Relaxed structures: TiPd2

In TiPd2, every Ti atom was replaced by Nb, Mo or Ta. Each began in the structure of TiPd2, and the atoms and the lattice relaxed within its symmetry.

TiPd2 (Immm), relaxed in LDA (SIESTA):
{"group": "Immm", "cell": {"a": 2.973, "b": 3.456, "c": 8.428}, "sites": [["Pd", "4i", 0, 0, 0.3406], ["Ti", "2a", 0, 0, 0]]}

MoPd2 (Immm), held on the lattice of TiPd2, relaxed in r2SCAN (our DFT code):
{"group": "Immm", "cell": {"a": 3.079, "b": 3.422, "c": 8.642}, "sites": [["Mo", "2a", 0, 0, 0], ["Pd", "4i", 0, 0, 0.3356]]}

MoPd2 (Immm), held on the lattice of TiPd2, relaxed in PBEsol (our DFT code):
{"group": "Immm", "cell": {"a": 2.997, "b": 3.484, "c": 8.525}, "sites": [["Mo", "2a", 0, 0, 0], ["Pd", "4i", 0, 0, 0.3355]]}

MoPd2 (Immm), held on the lattice of TiPd2, relaxed in LDA (SIESTA):
{"group": "Immm", "cell": {"a": 2.973, "b": 3.456, "c": 8.429}, "sites": [["Mo", "2a", 0, 0, 0], ["Pd", "4i", 0, 0, 0.3351]]}
